Relaxed structures: Sc3PtZn2

In Sc3PtZn2, every Sc atom was replaced by Ti, Y or Hf. Each began in the structure of Sc3PtZn2, and the atoms and the lattice relaxed within its symmetry.

Sc3PtZn2 (P-3m1), relaxed in optB86b-vdW (VASP):
{"group": "P-3m1", "cell": {"a": 4.66, "c": 5.718}, "sites": [["Pt", "1b", 0, 0, 0.5], ["Sc", "1a", 0, 0, 0], ["Sc", "2d", "1/3", "2/3", 0.3407], ["Zn", "2d", "1/3", "2/3", 0.848]]}

Sc3PtZn2 (P-3m1), relaxed in SOGGA11 (VASP):
{"group": "P-3m1", "cell": {"a": 4.753, "c": 5.847}, "sites": [["Pt", "1b", 0, 0, 0.5], ["Sc", "1a", 0, 0, 0], ["Sc", "2d", "1/3", "2/3", 0.3477], ["Zn", "2d", "1/3", "2/3", 0.8538]]}

Sc3PtZn2 (P-3m1), relaxed in r2SCAN+D3(BJ)-ATM (our DFT code):
{"group": "P-3m1", "cell": {"a": 4.652, "c": 5.71}, "sites": [["Pt", "1b", 0, 0, 0.5], ["Sc", "1a", 0, 0, 0], ["Sc", "2d", "1/3", "2/3", 0.3407], ["Zn", "2d", "1/3", "2/3", 0.8475]]}

Sc3PtZn2 (P-3m1), relaxed in HSE06 (our DFT code):
{"group": "P-3m1", "cell": {"a": 4.694, "c": 5.748}, "sites": [["Pt", "1b", 0, 0, 0.5], ["Sc", "1a", 0, 0, 0], ["Sc", "2d", "1/3", "2/3", 0.3416], ["Zn", "2d", "1/3", "2/3", 0.8466]]}

Ti3PtZn2 (P-3m1), unstable to distortion according to a learned potential, relaxed in PBEsol (our DFT code):
{"group": "P-3m1", "cell": {"a": 4.422, "c": 5.338}, "sites": [["Pt", "1b", 0, 0, 0.5], ["Ti", "1a", 0, 0, 0], ["Ti", "2d", "1/3", "2/3", 0.3161], ["Zn", "2d", "1/3", "2/3", 0.8212]]}

Ti3PtZn2 (P-3m1), unstable to distortion according to a learned potential, relaxed in optB86b-vdW (VASP):
{"group": "P-3m1", "cell": {"a": 4.449, "c": 5.376}, "sites": [["Pt", "1b", 0, 0, 0.5], ["Ti", "1a", 0, 0, 0], ["Ti", "2d", "1/3", "2/3", 0.3183], ["Zn", "2d", "1/3", "2/3", 0.8238]]}

Ti3PtZn2 (P-3m1), unstable to distortion according to a learned potential, relaxed in SOGGA11 (VASP):
{"group": "P-3m1", "cell": {"a": 4.529, "c": 5.488}, "sites": [["Pt", "1b", 0, 0, 0.5], ["Ti", "1a", 0, 0, 0], ["Ti", "2d", "1/3", "2/3", 0.3318], ["Zn", "2d", "1/3", "2/3", 0.8352]]}

Ti3PtZn2 (P-3m1), unstable to distortion according to a learned potential, relaxed in r2SCAN+D3(BJ)-ATM (our DFT code):
{"group": "P-3m1", "cell": {"a": 4.436, "c": 5.356}, "sites": [["Pt", "1b", 0, 0, 0.5], ["Ti", "1a", 0, 0, 0], ["Ti", "2d", "1/3", "2/3", 0.3168], ["Zn", "2d", "1/3", "2/3", 0.8228]]}

Ti3PtZn2 (P-3m1), unstable to distortion according to a learned potential, relaxed in HSE06 (our DFT code):
{"group": "P-3m1", "cell": {"a": 4.458, "c": 5.37}, "sites": [["Pt", "1b", 0, 0, 0.5], ["Ti", "1a", 0, 0, 0], ["Ti", "2d", "1/3", "2/3", 0.3177], ["Zn", "2d", "1/3", "2/3", 0.8238]]}

Y3PtZn2 (P-3m1), relaxed in optB86b-vdW (VASP):
{"group": "P-3m1", "cell": {"a": 4.954, "c": 6.105}, "sites": [["Pt", "1b", 0, 0, 0.5], ["Y", "1a", 0, 0, 0], ["Y", "2d", "1/3", "2/3", 0.3439], ["Zn", "2d", "1/3", "2/3", 0.8543]]}

Y3PtZn2 (P-3m1), relaxed in SOGGA11 (VASP):
{"group": "P-3m1", "cell": {"a": 5.047, "c": 6.244}, "sites": [["Pt", "1b", 0, 0, 0.5], ["Y", "1a", 0, 0, 0], ["Y", "2d", "1/3", "2/3", 0.3492], ["Zn", "2d", "1/3", "2/3", 0.8575]]}

Y3PtZn2 (P-3m1), relaxed in r2SCAN+D3(BJ)-ATM (our DFT code):
{"group": "P-3m1", "cell": {"a": 4.955, "c": 6.117}, "sites": [["Pt", "1b", 0, 0, 0.5], ["Y", "1a", 0, 0, 0], ["Y", "2d", "1/3", "2/3", 0.3447], ["Zn", "2d", "1/3", "2/3", 0.8553]]}

Y3PtZn2 (P-3m1), relaxed in HSE06 (our DFT code):
{"group": "P-3m1", "cell": {"a": 4.999, "c": 6.161}, "sites": [["Pt", "1b", 0, 0, 0.5], ["Y", "1a", 0, 0, 0], ["Y", "2d", "1/3", "2/3", 0.3457], ["Zn", "2d", "1/3", "2/3", 0.8547]]}

Hf3PtZn2 (P-3m1), unstable to distortion according to a learned potential, relaxed in PBEsol (our DFT code):
{"group": "P-3m1", "cell": {"a": 4.647, "c": 5.631}, "sites": [["Hf", "1a", 0, 0, 0], ["Hf", "2d", "1/3", "2/3", 0.3295], ["Pt", "1b", 0, 0, 0.5], ["Zn", "2d", "1/3", "2/3", 0.8344]]}

Hf3PtZn2 (P-3m1), unstable to distortion according to a learned potential, relaxed in optB86b-vdW (VASP):
{"group": "P-3m1", "cell": {"a": 4.67, "c": 5.66}, "sites": [["Hf", "1a", 0, 0, 0], ["Hf", "2d", "1/3", "2/3", 0.3298], ["Pt", "1b", 0, 0, 0.5], ["Zn", "2d", "1/3", "2/3", 0.8349]]}

Hf3PtZn2 (P-3m1), unstable to distortion according to a learned potential, relaxed in SOGGA11 (VASP):
{"group": "P-3m1", "cell": {"a": 4.742, "c": 5.783}, "sites": [["Hf", "1a", 0, 0, 0], ["Hf", "2d", "1/3", "2/3", 0.338], ["Pt", "1b", 0, 0, 0.5], ["Zn", "2d", "1/3", "2/3", 0.8429]]}

Hf3PtZn2 (P-3m1), unstable to distortion according to a learned potential, relaxed in r2SCAN+D3(BJ)-ATM (our DFT code):
{"group": "P-3m1", "cell": {"a": 4.667, "c": 5.648}, "sites": [["Hf", "1a", 0, 0, 0], ["Hf", "2d", "1/3", "2/3", 0.3288], ["Pt", "1b", 0, 0, 0.5], ["Zn", "2d", "1/3", "2/3", 0.8344]]}

Hf3PtZn2 (P-3m1), unstable to distortion according to a learned potential, relaxed in HSE06 (our DFT code):
{"group": "P-3m1", "cell": {"a": 4.692, "c": 5.727}, "sites": [["Hf", "1a", 0, 0, 0], ["Hf", "2d", "1/3", "2/3", 0.3315], ["Pt", "1b", 0, 0, 0.5], ["Zn", "2d", "1/3", "2/3", 0.8362]]}

Y3PtZn2 (P-3m1), held on the lattice of Sc3PtZn2, relaxed in r2SCAN (our DFT code):
{"group": "P-3m1", "cell": {"a": 4.671, "c": 5.734}, "sites": [["Pt", "1b", 0, 0, 0.5], ["Y", "1a", 0, 0, 0], ["Y", "2d", "1/3", "2/3", 0.3387], ["Zn", "2d", "1/3", "2/3", 0.8494]]}

Y3PtZn2 (P-3m1), held on the lattice of Sc3PtZn2, relaxed in PBEsol (our DFT code):
{"group": "P-3m1", "cell": {"a": 4.634, "c": 5.685}, "sites": [["Pt", "1b", 0, 0, 0.5], ["Y", "1a", 0, 0, 0], ["Y", "2d", "1/3", "2/3", 0.3377], ["Zn", "2d", "1/3", "2/3", 0.8476]]}

Y3PtZn2 (P-3m1), held on the lattice of Sc3PtZn2, relaxed in optB86b-vdW (VASP):
{"group": "P-3m1", "cell": {"a": 4.66, "c": 5.718}, "sites": [["Pt", "1b", 0, 0, 0.5], ["Y", "1a", 0, 0, 0], ["Y", "2d", "1/3", "2/3", 0.3376], ["Zn", "2d", "1/3", "2/3", 0.8476]]}

Y3PtZn2 (P-3m1), held on the lattice of Sc3PtZn2, relaxed in SOGGA11 (VASP):
{"group": "P-3m1", "cell": {"a": 4.753, "c": 5.847}, "sites": [["Pt", "1b", 0, 0, 0.5], ["Y", "1a", 0, 0, 0], ["Y", "2d", "1/3", "2/3", 0.3449], ["Zn", "2d", "1/3", "2/3", 0.8554]]}

Y3PtZn2 (P-3m1), held on the lattice of Sc3PtZn2, relaxed in r2SCAN+D3(BJ)-ATM (our DFT code):
{"group": "P-3m1", "cell": {"a": 4.652, "c": 5.71}, "sites": [["Pt", "1b", 0, 0, 0.5], ["Y", "1a", 0, 0, 0], ["Y", "2d", "1/3", "2/3", 0.3381], ["Zn", "2d", "1/3", "2/3", 0.8488]]}

Y3PtZn2 (P-3m1), held on the lattice of Sc3PtZn2, relaxed in HSE06 (our DFT code):
{"group": "P-3m1", "cell": {"a": 4.694, "c": 5.749}, "sites": [["Pt", "1b", 0, 0, 0.5], ["Y", "1a", 0, 0, 0], ["Y", "2d", "1/3", "2/3", 0.3392], ["Zn", "2d", "1/3", "2/3", 0.8494]]}
